Orthorhombic CsPdNiF5 from first principles

The starting structure is Materials Project mp-560600.

Method
VASP relaxed the atoms and the lattice in PBE+U, with PBE PAW potentials (F, Ni_pv, Pd, Cs_sv), a 520 eV cutoff, Gaussian smearing of 0.05 eV, U = 6.2 eV on Ni d and 5×5×5 k-points along the computed cell's own vectors. r2SCAN was run once at that geometry, with no U, from the same starting spins. The spins are collinear and spin–orbit coupling is left out, so no moment has an orbital part. An atom's moment is the part within a sphere round it, so the atoms' moments needn't add up to the cell's. In a test, such moments on V to Ni lay typically 0.2 to 0.4 μB from measured ordered moments. In a test, a search of spin orders like the one below ended with antiparallel spins for three in four known antiferromagnets, and with parallel ones for seven in eight ferromagnets.

Computing times, on virtual CPUs of a shared server
Method | k-points | Work | Runs | Total CPU time
PBE+U (VASP) | 5×5×5 | 1 cell of 16 atoms, relaxed | 6 | 4.8 h
r2SCAN (VASP) | 5×5×5 | 1 cell of 16 atoms, fixed geometry | 1 | 1.9 h
A total includes any relaxation, mostly from another method's geometry, and further runs for band edges, spin states, other properties or references, whose cells and meshes can differ.

The PBE+U formation energy is against the pure elements, each relaxed by the same method but with no U on Ni. It includes the fitted corrections of Wang et al. (2021) that the Materials Project uses: −0.462 eV for each F and −2.541 eV for each Ni. In a test on known compounds, such values lay typically 0.05 eV per atom from measured enthalpies, and over 0.18 in one case of ten. It doesn't show whether the crystal is stable against other compounds.

Structure
The crystal is orthorhombic (Imma). Its 16-atom cell in JSON:
{"lattice_angstrom": [[-3.3332, 3.7895, 5.3409], [3.3332, -3.7895, 5.3409], [3.3332, 3.7895, -5.3409]], "species": ["F", "F", "F", "F", "F", "F", "F", "F", "F", "F", "Ni", "Ni", "Pd", "Pd", "Cs", "Cs"], "fractional": [[0.4423, 0.6528, 0.3357], [0.5577, 0.8933, 0.2105], [0.1828, 0.3472, 0.2895], [0.8172, 0.1067, 0.1643], [0.5577, 0.3472, 0.6643], [0.4423, 0.1067, 0.7895], [0.8191, 0.0691, 0.75], [0.1809, 0.9309, 0.25], [0.1828, 0.8933, 0.8357], [0.8172, 0.6528, 0.7105], [0.0, 0.0, 0.0], [0.5, 0.0, 0.5], [0.5, 0.0, 0.0], [0.5, 0.5, 0.5], [0.8698, 0.6198, 0.25], [0.1302, 0.3802, 0.75]]}

Spin moments in μB, in the same order of atoms:
PBE+U: −0.02 −0.02 0.02 0.02 −0.02 −0.02 0.00 0.00 0.02 0.02 1.83 −1.83 0.00 0.00 0.00 0.00
r2SCAN: −0.03 −0.03 0.03 0.03 −0.03 −0.03 0.00 0.00 0.03 0.03 1.74 −1.74 0.00 0.00 0.00 0.00

Results
Net spin moment of the 16-atom cell: PBE+U gives 0.00 μB, r2SCAN gives 0.00 μB
Formation energy: PBE+U gives −2.260 eV/atom
Volume: PBE+U gives 16.87 Å³ per atom

In PBE+U the state given has antiparallel spins that cancel, and a gap at the computed k-points. Its spins started with sizes of 3 μB on Ni. The crystal was first relaxed from a start with parallel spins, and one other pattern of signs was then tried at that geometry. That lay 4 meV per atom of Ni below the first state, so it was relaxed in its turn and is the one given. The first had parallel spins, with a net moment of 4.00 μB for this cell. So small a difference leaves the true order open. The relaxation kept the symmetry of the atoms and their starting spins. Any distortions of under 0.02 Å were then averaged out.